Relaxed structures from a DFT study of Ge on Si's site in Si2ON2 (Cmc21)

They can include metastable forms and reference structures, such as a clean host or a free molecule. Learned potentials proposed many of the starting structures, and made any amorphous part.

A periodic cell (GeN32O16Si31, charge -4), relaxed in HSE06:
80
Lattice="8.8846 -5.5009 0 -8.8846 -5.5009 0 0 -5.5009 -9.712" pbc="T T T"
Si -2.79 -13.052 -9.684
Si -1.594 -10.215 -9.704
Si -2.872 -7.454 -9.709
Si 2.864 -7.347 -9.69
O -4.37 -12.733 -9.503
O 4.448 -12.605 -9.494
Si 7.74 -10.309 -9.465
O -0.014 -9.869 -9.523
N 2.407 -14.346 -8.997
N -6.978 -11.743 -9.001
N 1.973 -11.623 -8.995
N -2.535 -8.995 -8.97
N 2.519 -8.932 -9.007
N -1.916 -6.313 -8.959
N -2.327 -14.51 -8.899
N -1.928 -11.73 -8.948
O -0.263 -5.028 -7.95
Si 1.343 -6.175 -7.457
Si -6.074 -9.065 -7.388
Si -1.56 -11.851 -7.279
Si 1.618 -11.778 -7.32
Si -2.892 -9.063 -7.282
Si 6.04 -9.136 -7.274
Si 2.855 -8.962 -7.326
Si -1.373 -6.261 -7.302
O 0.032 -12.08 -7.063
O -4.476 -9.364 -7.09
O 4.436 -9.305 -7.118
O 0.027 -6.966 -6.743
N 2.503 -13.03 -6.552
N 1.978 -10.267 -6.561
N 2.509 -7.465 -6.603
N -2.415 -13.125 -6.504
N -1.996 -10.355 -6.525
N -6.932 -10.278 -6.541
N -2.466 -7.586 -6.541
N 6.7 -10.443 -6.399
Si 2.884 -7.349 -4.973
Si -1.567 -10.192 -4.862
Si 1.608 -10.128 -4.883
Si -2.853 -7.454 -4.892
Si -6.022 -7.39 -4.885
Si 6.043 -7.443 -4.853
Si 1.564 -4.639 -4.912
Si -1.626 -4.724 -4.836
O 0.012 -9.86 -4.678
O 4.477 -7.074 -4.667
O -0.036 -4.386 -4.659
O -4.434 -7.142 -4.628
N 2.529 -8.85 -4.188
N -1.913 -11.711 -4.105
N 1.982 -11.632 -4.117
N -2.473 -8.955 -4.094
N -6.439 -8.878 -4.113
N 6.387 -8.948 -4.071
N -1.97 -6.222 -4.058
N 2.009 -6.112 -4.137
Si 2.853 -9.013 -2.501
Si 1.649 -6.25 -2.475
Si -2.805 -9.153 -2.396
Si -1.549 -6.366 -2.414
Si 7.322 -6.339 -2.404
Si -7.316 -6.224 -2.4
Si -2.892 -3.611 -2.415
Si 2.888 -3.479 -2.449
O 0.057 -6.519 -2.279
O 0.016 -12.22 -2.247
O 4.412 -9.441 -2.228
O -4.426 -9.348 -2.24
N 1.76 -10.132 -1.87
N 2.654 -7.447 -1.768
N 6.394 -7.621 -1.675
N -6.321 -7.469 -1.704
N -1.989 -4.871 -1.658
N 1.962 -4.736 -1.707
N -1.94 -10.387 -1.649
N -2.397 -7.638 -1.649
Ge 0.703 -9.12 -0.554
Si 2.862 -7.414 -0.026
Si 1.588 -4.628 -0.031

A periodic cell (GeN32O16Si31, charge +1, net moment 1 μB), relaxed in HSE06:
80
Lattice="8.8846 -5.5009 0 -8.8846 -5.5009 0 0 -5.5009 -9.712" pbc="T T T"
O -4.473 -12.665 -9.467
O 4.462 -12.537 -9.493
O -0.009 -9.867 -9.467
O -0.096 -15.206 -9.375
N 1.942 -11.691 -8.964
N 6.94 -11.686 -8.951
N 2.475 -8.954 -8.969
N -2.51 -8.939 -8.953
N -2.494 -14.407 -8.938
N 2.585 -14.392 -8.931
N -6.969 -11.739 -8.942
N -1.969 -11.691 -8.946
Si -1.562 -11.819 -7.268
Si 1.581 -11.845 -7.29
Si -5.985 -9.074 -7.26
Si -2.866 -9.079 -7.272
Si 2.843 -9.094 -7.301
Si -1.562 -6.335 -7.271
Si 1.579 -6.342 -7.267
Si 6.001 -9.08 -7.2
O 0.003 -12.165 -7.058
O 4.437 -9.426 -7.128
O -4.424 -9.414 -6.99
O 0.003 -6.646 -7.02
N -2.493 -13.066 -6.524
N 2.51 -13.071 -6.521
N -6.93 -10.324 -6.538
N -1.927 -10.314 -6.524
N 1.947 -10.334 -6.531
N 6.945 -10.319 -6.521
N -2.496 -7.565 -6.527
N 2.511 -7.585 -6.536
Si -1.555 -10.164 -4.85
Si 1.58 -10.176 -4.859
Si -6.007 -7.426 -4.854
Si -2.871 -7.416 -4.854
Si 2.88 -7.423 -4.866
Si 1.584 -4.677 -4.862
Si 6.02 -7.414 -4.842
Si -1.553 -4.668 -4.841
O 0.012 -9.838 -4.608
O -4.438 -7.094 -4.6
O 4.451 -7.093 -4.619
O 0.014 -4.346 -4.614
N -1.938 -11.676 -4.101
N 1.93 -11.698 -4.12
N -6.374 -8.941 -4.108
N -2.489 -8.926 -4.099
N 2.525 -8.936 -4.126
N 6.396 -8.928 -4.099
N -1.94 -6.177 -4.103
N 1.947 -6.19 -4.11
Si 2.883 -9.074 -2.458
Si -7.324 -6.342 -2.456
Si -2.883 -9.08 -2.44
Si -1.559 -6.33 -2.437
Si 1.575 -6.341 -2.439
Si 7.309 -6.344 -2.435
Si -2.87 -3.59 -2.429
Si 2.864 -3.591 -2.437
O -0.008 -12.143 -2.165
O -4.446 -9.397 -2.167
O 4.446 -9.409 -2.181
O 0.003 -6.666 -2.188
N 1.922 -10.313 -1.76
N -1.971 -10.333 -1.668
N -6.406 -7.581 -1.686
N -2.498 -7.571 -1.681
N 2.502 -7.58 -1.676
N 6.399 -7.585 -1.671
N -1.953 -4.833 -1.667
N 1.941 -4.832 -1.681
Si -2.91 -7.351 -0.045
Si 2.898 -7.398 -0.01
Si -1.574 -4.668 -0.003
Si 1.559 -4.694 -0.011
Si 7.317 -4.72 -0.024
Ge -7.301 -4.643 -0.009
Si 2.823 -1.957 -0.014
Si -2.874 -1.933 -0.006

A periodic cell (GeN32O16Si31, charge +2), relaxed in HSE06:
80
Lattice="8.8846 -5.5009 0 -8.8846 -5.5009 0 0 -5.5009 -9.712" pbc="T T T"
Si 7.216 -10.119 -9.71
Si 2.931 -7.372 -9.701
O 4.422 -12.444 -9.612
Si 1.494 -10.068 -9.629
O -0.056 -9.72 -9.611
O -4.421 -12.503 -9.499
O -0.139 -15.112 -9.337
N -2.607 -14.403 -8.97
N -1.916 -11.646 -8.972
N 6.912 -11.64 -8.977
N -2.571 -8.889 -8.961
N 1.928 -11.596 -8.939
N 2.436 -8.822 -8.906
N -6.748 -11.474 -8.832
N -6.071 -10.011 -8.836
Si 1.603 -11.907 -7.28
Si -1.535 -11.814 -7.297
Si -2.834 -9.069 -7.263
Si 5.995 -9.039 -7.279
Si -1.598 -6.293 -7.305
Si -5.937 -9.319 -7.192
Si 2.86 -9.093 -7.24
O -0.019 -6.675 -7.173
Si 1.544 -6.349 -7.18
O 0.027 -12.211 -7.078
O 4.43 -9.388 -7.022
O -4.367 -9.463 -6.877
N -1.841 -10.284 -6.556
N -6.376 -7.723 -6.617
N -2.514 -13.023 -6.547
N 1.976 -10.388 -6.531
N 6.952 -10.281 -6.545
N 2.459 -7.602 -6.485
N -2.499 -7.538 -6.546
N 1.925 -4.901 -6.384
Si -1.52 -10.155 -4.871
Si 1.6 -10.225 -4.863
Si -6.016 -7.527 -4.906
Si -2.876 -7.42 -4.877
Si 5.999 -7.373 -4.873
Si -1.617 -4.64 -4.858
Si 2.878 -7.438 -4.835
Si 1.512 -4.709 -4.756
O 0.05 -9.862 -4.584
O -4.464 -7.185 -4.64
O 4.426 -7.033 -4.601
O -0.044 -4.356 -4.532
N 1.933 -11.783 -4.17
N -1.936 -11.654 -4.117
N 2.548 -8.971 -4.129
N -2.44 -8.907 -4.117
N 6.34 -8.894 -4.122
N 1.883 -6.244 -4.058
N -2.009 -6.147 -4.112
N -6.407 -8.994 -4.025
Si -2.803 -9.057 -2.454
Si 2.877 -9.115 -2.468
Si -7.344 -6.443 -2.514
Si 7.317 -6.318 -2.452
Si -2.905 -3.535 -2.452
Si 1.464 -6.426 -2.447
Si -1.662 -6.274 -2.443
Si 2.958 -3.626 -2.385
O -0.013 -12.23 -2.188
O -4.369 -9.42 -2.172
O 4.42 -9.359 -2.146
O -0.081 -6.529 -2.135
N 1.868 -10.373 -1.863
N -1.885 -10.296 -1.685
N -2.501 -7.553 -1.679
N 6.364 -7.533 -1.698
N -2.028 -4.785 -1.682
N 2.374 -7.658 -1.638
N -6.425 -7.634 -1.63
N 2.236 -5.054 -1.49
Si 2.982 -6.594 -0.451
Ge 1.388 -10.047 -0.2
Si -2.857 -7.378 -0.01
Si -1.642 -4.624 -0.026
Si -2.872 -1.881 -0.034

A periodic cell (GeN32O16Si31), relaxed in DD-RSH-CAM:
80
Lattice="8.8846 -5.5009 0 -8.8846 -5.5009 0 0 -5.5009 -9.712" pbc="T T T"
Si -2.891 -12.927 -9.71
Si -1.577 -10.189 -9.705
Si 7.259 -10.166 -9.699
Si -2.848 -7.43 -9.707
O -4.464 -12.634 -9.529
O 4.467 -12.623 -9.53
O 0.002 -9.931 -9.503
O -0.088 -15.294 -9.449
N -2.544 -14.429 -8.942
N 2.542 -14.386 -8.916
N -6.937 -11.747 -8.922
N -1.993 -11.679 -8.939
N 1.989 -11.679 -8.945
N 6.915 -11.675 -8.937
N -2.458 -8.925 -8.937
N 2.477 -8.948 -8.946
Si -1.572 -11.825 -7.281
Si 1.578 -11.831 -7.286
Si -5.987 -9.065 -7.259
Si -2.848 -9.068 -7.271
Si 2.857 -9.079 -7.277
Si 5.996 -9.064 -7.271
Si -1.577 -6.309 -7.273
Si 1.569 -6.329 -7.264
O 0.003 -12.101 -7.091
O -4.418 -9.336 -7.034
O 4.427 -9.33 -7.035
O -0.006 -6.564 -7.036
N -2.46 -13.076 -6.512
N 2.471 -13.077 -6.51
N -6.888 -10.331 -6.52
N -1.96 -10.328 -6.513
N 1.969 -10.336 -6.521
N 6.888 -10.322 -6.512
N -2.453 -7.574 -6.51
N 2.452 -7.587 -6.513
Si 1.579 -10.188 -4.859
Si -6.013 -7.44 -4.854
Si 2.874 -7.434 -4.861
Si 6.024 -7.43 -4.851
Si -1.577 -4.681 -4.855
Si 1.578 -4.689 -4.859
Si -1.568 -10.183 -4.849
Si -2.861 -7.432 -4.85
O 4.448 -7.166 -4.653
O 0.002 -4.428 -4.664
O 0.007 -9.921 -4.638
O -4.438 -7.178 -4.643
N -1.981 -11.672 -4.083
N 1.978 -11.689 -4.106
N -6.427 -8.932 -4.091
N -2.45 -8.923 -4.084
N 2.477 -8.929 -4.108
N 6.437 -8.919 -4.083
N -1.987 -6.169 -4.083
N 1.986 -6.18 -4.091
Si 2.884 -9.063 -2.453
Si -7.312 -6.336 -2.452
Si -2.87 -9.068 -2.427
Si -1.578 -6.323 -2.423
Si 1.576 -6.328 -2.43
Si 7.306 -6.315 -2.421
Si -2.851 -3.568 -2.423
Si 2.861 -3.578 -2.431
O -0.002 -12.075 -2.223
O -4.447 -9.328 -2.231
O 4.455 -9.322 -2.227
O -0.001 -6.588 -2.23
N -2.004 -10.333 -1.653
N 1.988 -10.332 -1.744
N -6.442 -7.592 -1.666
N -2.463 -7.58 -1.655
N 2.462 -7.586 -1.66
N 6.444 -7.584 -1.653
N -1.98 -4.831 -1.653
N 1.983 -4.839 -1.661
Si 2.897 -7.411 -0.004
Ge -7.311 -4.666 -0.005
Si 1.578 -4.693 0
Si 2.854 -1.956 -0.005

A periodic cell (GeN32O16Si31, charge -1, net moment 1 μB), relaxed in DD-RSH-CAM:
80
Lattice="8.8846 -5.5009 0 -8.8846 -5.5009 0 0 -5.5009 -9.712" pbc="T T T"
Si -2.957 -12.891 -9.694
Si -1.564 -10.183 -9.691
Si -2.863 -7.433 -9.698
O 4.444 -12.683 -9.58
Si 7.209 -10.133 -9.574
O -4.519 -12.548 -9.542
O 0.02 -9.95 -9.504
N -7.036 -11.73 -8.98
N 1.994 -11.706 -8.974
N 2.49 -8.95 -8.976
O -0.269 -15.291 -8.905
N 2.508 -14.43 -8.949
N -2.012 -11.666 -8.926
N 6.813 -11.669 -8.893
N -2.436 -8.918 -8.924
N 6.191 -8.902 -8.929
Si 1.586 -11.853 -7.314
Si -1.572 -11.815 -7.274
Si -6.004 -9.1 -7.317
Si -2.853 -9.066 -7.262
Si 2.83 -9.067 -7.299
Si -1.608 -6.293 -7.256
Si 1.523 -6.319 -7.323
Si 5.952 -9.036 -7.241
O 0.003 -12.095 -7.106
O -4.422 -9.352 -7.065
O 4.39 -9.291 -6.972
O -0.044 -6.567 -7.008
N 1.965 -10.349 -6.56
N -2.456 -13.055 -6.49
N 2.476 -13.107 -6.546
N -6.886 -10.355 -6.538
N -1.958 -10.319 -6.492
N 6.832 -10.311 -6.488
N -2.463 -7.577 -6.486
N 2.413 -7.579 -6.548
Si 1.608 -10.213 -4.887
Si -6.011 -7.484 -4.893
Si 2.875 -7.448 -4.903
Si -1.577 -4.667 -4.853
Si 1.586 -4.719 -4.884
Si -1.544 -10.164 -4.831
Si -2.857 -7.429 -4.828
Si 6.038 -7.393 -4.828
O 4.452 -7.148 -4.681
O 0.008 -4.448 -4.684
O 0.036 -9.921 -4.65
O -4.439 -7.215 -4.643
N 1.969 -11.739 -4.176
N 2.529 -8.955 -4.158
N -6.403 -8.974 -4.114
N 6.496 -8.875 -4.073
N 1.977 -6.213 -4.112
N -2.007 -6.145 -4.066
N -1.98 -11.632 -4.038
N -2.405 -8.901 -4.047
Si 2.946 -9.103 -2.493
Si -7.233 -6.344 -2.495
Si -2.839 -9.061 -2.388
Si 1.579 -6.366 -2.449
Si -1.583 -6.31 -2.41
Si 7.366 -6.268 -2.376
Si 2.881 -3.616 -2.447
Si -2.781 -3.52 -2.417
O 0.059 -12.027 -2.253
O 4.533 -9.218 -2.264
O -4.418 -9.366 -2.243
O -0.007 -6.596 -2.243
N 2.238 -10.442 -1.816
N -6.443 -7.645 -1.695
N 2.452 -7.633 -1.7
N 1.998 -4.877 -1.68
N -1.936 -10.288 -1.579
N 6.518 -7.553 -1.622
N -2.49 -7.549 -1.633
N -1.952 -4.81 -1.644
Ge 1.334 -10.095 -0.11
Si 2.869 -7.479 -0.033
Si 1.601 -4.712 -0.017
Si 2.8 -1.913 -0.026

A periodic cell (GeN32O16Si31, charge -2), relaxed in DD-RSH-CAM:
80
Lattice="8.8846 -5.5009 0 -8.8846 -5.5009 0 0 -5.5009 -9.712" pbc="T T T"
Si -2.874 -12.942 -9.693
Si -1.59 -10.169 -9.706
O 4.398 -12.739 -9.564
O -4.463 -12.674 -9.518
Si 7.547 -10.185 -9.542
O 0.001 -9.933 -9.548
N 2.36 -14.425 -8.959
N -7.019 -11.722 -8.98
N 1.975 -11.683 -8.98
N 6.855 -11.702 -8.987
N -2.464 -8.919 -8.958
N 2.459 -8.933 -8.983
N -2.404 -14.395 -8.936
N -2.005 -11.655 -8.939
O 8.466 -10.32 -8.115
Si -1.382 -6.118 -7.369
Si -1.589 -11.785 -7.281
Si 1.584 -11.824 -7.315
Si -6.042 -9.091 -7.338
Si 2.882 -9.052 -7.325
Si 6.049 -9.053 -7.276
Si -2.851 -8.987 -7.282
Si 1.526 -6.334 -7.308
O 4.457 -9.274 -7.156
O -0.002 -12.029 -7.104
O -4.446 -9.284 -7.138
O 0.038 -6.8 -6.853
N 2.021 -10.334 -6.558
N 2.511 -7.565 -6.559
N 2.444 -13.097 -6.548
N -2.44 -13.049 -6.496
N -6.871 -10.358 -6.526
N -1.999 -10.295 -6.513
N -2.415 -7.513 -6.548
N 6.738 -10.341 -6.409
Si 1.612 -10.193 -4.897
Si -1.558 -10.149 -4.858
Si -5.996 -7.462 -4.903
Si -2.823 -7.406 -4.905
Si 2.889 -7.433 -4.902
Si 1.577 -4.7 -4.886
Si 6.048 -7.396 -4.837
Si -1.603 -4.674 -4.84
O 0.035 -9.933 -4.696
O -4.423 -7.206 -4.693
O 4.462 -7.151 -4.657
O -0.003 -4.436 -4.684
N 1.998 -11.706 -4.16
N -1.976 -11.628 -4.066
N -6.407 -8.948 -4.114
N -2.402 -8.885 -4.074
N 2.504 -8.932 -4.146
N 6.467 -8.877 -4.064
N -2.005 -6.15 -4.055
N 1.988 -6.191 -4.111
Si 2.877 -9.091 -2.471
Si -7.275 -6.334 -2.491
Si 1.579 -6.328 -2.454
Si 2.906 -3.581 -2.453
Si -2.798 -9.071 -2.397
Si -1.592 -6.302 -2.414
Si 7.336 -6.27 -2.391
Si -2.844 -3.529 -2.423
O 0.029 -12.115 -2.272
O -4.398 -9.343 -2.255
O 4.464 -9.285 -2.256
O -0.004 -6.545 -2.235
N 2.037 -10.368 -1.789
N -6.404 -7.595 -1.7
N 2.424 -7.606 -1.695
N 6.431 -7.547 -1.664
N -1.99 -4.807 -1.654
N 2.01 -4.841 -1.688
N -1.892 -10.289 -1.608
N -2.46 -7.555 -1.642
Ge 1.167 -10.133 -0.102
Si 2.82 -7.482 -0.025
Si 1.583 -4.688 -0.028
Si -2.891 -1.924 -0.005
Si 2.828 -1.908 -0.019

A periodic cell (GeN32O16Si31, charge -3, net moment 1 μB), relaxed in DD-RSH-CAM:
80
Lattice="8.8846 -5.5009 0 -8.8846 -5.5009 0 0 -5.5009 -9.712" pbc="T T T"
Si -2.877 -12.995 -9.698
Si -1.622 -10.199 -9.701
O 4.437 -12.591 -9.628
O -4.466 -12.692 -9.526
Si 7.596 -10.279 -9.547
O -0.031 -9.941 -9.536
N -2.41 -14.454 -8.951
N -7.02 -11.654 -8.994
N 1.985 -11.655 -8.977
N -2.522 -8.958 -8.952
N 2.42 -8.892 -8.988
N 2.6 -14.398 -8.942
N 6.868 -11.764 -8.948
N -2.004 -11.697 -8.941
O -0.435 -4.836 -8.047
Si -1.373 -6.128 -7.351
Si -1.572 -11.822 -7.287
Si 1.601 -11.809 -7.313
Si -5.973 -9.061 -7.321
Si 6.04 -9.096 -7.295
Si -2.833 -9.009 -7.256
Si 2.863 -9.012 -7.335
Si 1.513 -6.264 -7.337
O 4.436 -9.27 -7.17
O 0.017 -12.054 -7.107
O -4.402 -9.306 -6.98
O 0.055 -6.794 -6.829
N 1.999 -10.298 -6.562
N 2.515 -7.517 -6.578
N -2.429 -13.089 -6.51
N 2.477 -13.061 -6.538
N -6.861 -10.312 -6.523
N -1.963 -10.325 -6.524
N -2.386 -7.539 -6.531
N 6.676 -10.389 -6.386
Si -1.563 -10.179 -4.859
Si 1.607 -10.173 -4.895
Si -5.993 -7.439 -4.893
Si -2.824 -7.432 -4.9
Si 2.879 -7.401 -4.919
Si 6.038 -7.429 -4.856
Si 1.565 -4.676 -4.894
Si -1.624 -4.699 -4.836
O 0.025 -9.94 -4.68
O -4.417 -7.204 -4.67
O 4.459 -7.154 -4.673
O -0.024 -4.44 -4.691
N 2.014 -11.676 -4.16
N 2.483 -8.895 -4.156
N -1.986 -11.665 -4.093
N -6.443 -8.915 -4.106
N -2.422 -8.918 -4.083
N 6.44 -8.907 -4.062
N 1.991 -6.16 -4.109
N -1.998 -6.182 -4.048
Si 2.848 -9.062 -2.473
Si -7.305 -6.308 -2.495
O 0.01 -12.158 -2.368
Si -2.824 -9.109 -2.407
Si -1.594 -6.332 -2.407
Si 1.582 -6.309 -2.448
Si 7.319 -6.299 -2.412
Si -2.867 -3.557 -2.419
Si 2.875 -3.547 -2.446
O -4.434 -9.324 -2.268
O 4.435 -9.304 -2.262
O -0.002 -6.546 -2.238
N 1.95 -10.319 -1.827
N -6.419 -7.557 -1.7
N -2.459 -7.594 -1.65
N 2.452 -7.569 -1.695
N 6.452 -7.592 -1.663
N 1.976 -4.807 -1.686
N -1.955 -10.341 -1.642
N -2.017 -4.841 -1.65
Ge 1.062 -9.979 -0.157
Si 2.873 -7.45 -0.013
Si 1.561 -4.667 -0.021
Si -2.884 -1.938 -0.007
Si 2.805 -1.854 -0.016

A periodic cell (GeN32O16Si31, charge +1, net moment 1 μB), relaxed in DD-RSH-CAM:
80
Lattice="8.8846 -5.5009 0 -8.8846 -5.5009 0 0 -5.5009 -9.712" pbc="T T T"
O -4.473 -12.727 -9.508
O 4.462 -12.615 -9.526
O -0.007 -9.937 -9.505
O -0.094 -15.274 -9.423
N -2.486 -14.412 -8.935
N 2.542 -14.378 -8.91
N -6.927 -11.734 -8.925
N -1.995 -11.682 -8.938
N 1.982 -11.679 -8.944
N 6.902 -11.681 -8.938
N -2.47 -8.933 -8.939
N 2.439 -8.948 -8.948
Si -1.57 -11.816 -7.271
Si 1.58 -11.832 -7.284
Si -5.989 -9.061 -7.252
Si -2.857 -9.068 -7.269
Si 2.84 -9.08 -7.292
Si -1.569 -6.322 -7.268
Si 1.58 -6.328 -7.263
O 4.437 -9.352 -7.154
Si 5.997 -9.073 -7.181
O -0.002 -12.099 -7.095
O 0 -6.572 -7.059
O -4.421 -9.339 -7.03
N -2.458 -13.078 -6.503
N 2.47 -13.076 -6.507
N -6.89 -10.331 -6.52
N -1.965 -10.328 -6.515
N 1.981 -10.338 -6.52
N 6.908 -10.324 -6.503
N -2.457 -7.572 -6.512
N 2.47 -7.589 -6.519
Si -1.563 -10.174 -4.853
Si 1.581 -10.187 -4.859
Si -6.012 -7.436 -4.852
Si -2.865 -7.429 -4.851
Si 2.874 -7.436 -4.86
Si 1.591 -4.686 -4.856
Si 6.025 -7.423 -4.832
Si -1.554 -4.682 -4.836
O 4.451 -7.168 -4.657
O 0.008 -9.912 -4.647
O -4.437 -7.165 -4.639
O 0.016 -4.419 -4.649
N -1.973 -11.667 -4.086
N 1.97 -11.688 -4.105
N -6.411 -8.932 -4.09
N -2.455 -8.923 -4.085
N 2.482 -8.931 -4.109
N 6.434 -8.924 -4.087
N -1.977 -6.172 -4.088
N 1.988 -6.182 -4.094
Si 2.878 -9.062 -2.453
Si -7.317 -6.332 -2.454
Si -2.879 -9.068 -2.438
Si -1.561 -6.321 -2.436
Si 1.583 -6.33 -2.433
Si 7.304 -6.337 -2.433
Si -2.864 -3.579 -2.427
Si 2.858 -3.578 -2.43
O -0.008 -12.07 -2.203
O -4.446 -9.324 -2.205
O 4.448 -9.337 -2.221
O 0.005 -6.595 -2.224
N -2.012 -10.341 -1.661
N 1.97 -10.326 -1.742
N -6.443 -7.586 -1.668
N -2.465 -7.575 -1.663
N 2.467 -7.586 -1.66
N 6.437 -7.594 -1.658
N -1.99 -4.843 -1.655
N 1.979 -4.838 -1.665
Si 2.892 -7.406 -0.005
Si -2.914 -7.339 -0.047
Si 7.316 -4.75 -0.035
Ge -7.293 -4.653 -0.002
Si -1.575 -4.676 -0.002
Si 1.567 -4.702 -0.007
Si 2.82 -1.969 -0.008
Si -2.867 -1.946 -0.003

A periodic cell (GeN32O16Si31, charge +2), relaxed in DD-RSH-CAM:
80
Lattice="8.8846 -5.5009 0 -8.8846 -5.5009 0 0 -5.5009 -9.712" pbc="T T T"
O 4.431 -12.46 -9.675
Si 7.198 -10.133 -9.708
Si 2.927 -7.384 -9.692
Si 1.498 -10.078 -9.624
O -0.053 -9.793 -9.628
O -4.423 -12.57 -9.529
O -0.143 -15.202 -9.39
N -2.567 -14.393 -8.953
N -1.952 -11.637 -8.956
N 6.877 -11.636 -8.957
N -2.537 -8.88 -8.957
N 1.973 -11.582 -8.929
N 2.403 -8.817 -8.893
N -6.728 -11.485 -8.807
N -6.102 -10.026 -8.804
Si 1.609 -11.896 -7.282
Si -1.54 -11.804 -7.293
Si -2.828 -9.057 -7.267
Si 5.997 -9.028 -7.274
Si -1.605 -6.287 -7.296
Si -5.937 -9.314 -7.184
Si 2.854 -9.083 -7.237
O -0.021 -6.598 -7.181
Si 1.541 -6.342 -7.167
O 0.031 -12.138 -7.119
O 4.425 -9.312 -7.057
O -4.369 -9.4 -6.928
N -6.416 -7.732 -6.6
N -2.474 -13.033 -6.53
N 2.013 -10.397 -6.519
N -1.882 -10.291 -6.542
N 6.907 -10.291 -6.531
N 2.415 -7.614 -6.469
N -2.464 -7.548 -6.527
N 1.973 -4.918 -6.362
Si -1.529 -10.168 -4.867
Si 1.602 -10.232 -4.863
Si -6.02 -7.536 -4.899
Si -2.873 -7.431 -4.869
Si 6.005 -7.388 -4.868
Si -1.622 -4.656 -4.857
Si 2.87 -7.45 -4.832
Si 1.518 -4.722 -4.753
O -4.462 -7.254 -4.676
O 0.045 -9.934 -4.622
O 4.426 -7.108 -4.642
O -0.044 -4.428 -4.577
N 1.973 -11.772 -4.157
N -1.974 -11.65 -4.105
N 2.503 -8.963 -4.108
N -2.411 -8.904 -4.105
N 6.383 -8.892 -4.108
N -2.045 -6.143 -4.096
N -6.445 -8.986 -4.008
N 1.924 -6.234 -4.04
Si 2.877 -9.092 -2.46
Si -2.806 -9.047 -2.451
Si -7.335 -6.428 -2.515
Si 7.31 -6.309 -2.451
Si 1.468 -6.41 -2.444
Si -1.663 -6.27 -2.438
Si 2.949 -3.609 -2.381
Si -2.892 -3.526 -2.448
O -0.009 -12.15 -2.224
O -4.379 -9.345 -2.204
O 4.424 -9.28 -2.186
O -0.075 -6.46 -2.182
N 1.92 -10.38 -1.844
N -1.945 -10.309 -1.673
N -2.46 -7.561 -1.663
N 6.414 -7.547 -1.683
N -2.061 -4.796 -1.67
N -6.457 -7.633 -1.615
N 2.356 -7.641 -1.635
N 2.25 -5.047 -1.479
Si 2.992 -6.591 -0.46
Ge 1.395 -10.098 -0.195
Si -2.852 -7.384 -0.005
Si -1.645 -4.634 -0.024
Si -2.867 -1.882 -0.035

A periodic cell (GeN32O16Si31, charge -4), relaxed in HSE06:
80
Lattice="8.8846 -5.5009 0 -8.8846 -5.5009 0 0 -5.5009 -9.712" pbc="T T T"
Si -2.839 -13.019 -9.702
Si -1.586 -10.206 -9.706
Si 2.841 -7.352 -9.69
O -4.409 -12.661 -9.526
O 4.453 -12.592 -9.483
Si 7.685 -10.254 -9.481
O -0.003 -9.878 -9.504
N 2.445 -14.378 -8.997
N -1.944 -11.719 -8.958
N 1.975 -11.646 -8.989
N -2.522 -8.981 -8.978
N 2.532 -8.95 -9.004
N -1.899 -6.299 -8.984
N 1.894 -6.265 -8.956
N -2.433 -14.491 -8.946
O -0.43 -4.806 -7.968
Si -6.049 -9.087 -7.387
Si 1.526 -6.299 -7.367
Si -1.57 -11.842 -7.289
Si 1.604 -11.812 -7.32
Si 6.038 -9.132 -7.287
Si -2.861 -9.032 -7.286
Si 2.87 -9.025 -7.327
Si -1.332 -6.152 -7.341
O 0.019 -12.098 -7.072
O -4.446 -9.348 -7.079
O 4.435 -9.337 -7.098
O 0.066 -6.844 -6.786
N 1.974 -10.299 -6.555
N -2.415 -7.562 -6.554
N 2.538 -7.532 -6.56
N -2.435 -13.113 -6.517
N 2.479 -13.065 -6.546
N -6.876 -10.327 -6.533
N -1.975 -10.34 -6.536
N 6.645 -10.447 -6.373
Si -1.564 -10.179 -4.868
Si 1.607 -10.153 -4.875
Si -6.021 -7.412 -4.886
Si -2.842 -7.434 -4.916
Si 2.906 -7.385 -4.92
Si 6.055 -7.442 -4.856
Si 1.571 -4.662 -4.912
Si -1.628 -4.721 -4.838
O 0.019 -9.849 -4.67
O -4.434 -7.137 -4.655
O -0.028 -4.395 -4.679
O 4.487 -7.082 -4.638
N 2.545 -8.89 -4.17
N -1.912 -11.701 -4.118
N 1.972 -11.658 -4.113
N -6.437 -8.899 -4.111
N -2.477 -8.94 -4.111
N 6.406 -8.937 -4.066
N -1.967 -6.214 -4.056
N 2.003 -6.142 -4.131
Si 2.865 -9.041 -2.478
Si 1.65 -6.274 -2.464
Si -2.82 -9.129 -2.414
Si -1.547 -6.356 -2.416
Si 7.304 -6.322 -2.409
Si -7.337 -6.239 -2.401
Si -2.885 -3.601 -2.414
Si 2.874 -3.492 -2.444
O 0.058 -6.54 -2.275
O -0.006 -12.213 -2.248
O 4.425 -9.466 -2.221
O -4.437 -9.33 -2.243
N 1.766 -10.156 -1.852
N 2.671 -7.464 -1.768
N -1.96 -10.364 -1.675
N -2.421 -7.613 -1.66
N 6.375 -7.603 -1.683
N -6.368 -7.491 -1.694
N -1.962 -4.852 -1.664
N 1.964 -4.758 -1.701
Ge 0.695 -9.115 -0.553
Si 2.873 -7.437 -0.021
Si 1.593 -4.65 -0.024
Si -2.867 -1.94 0
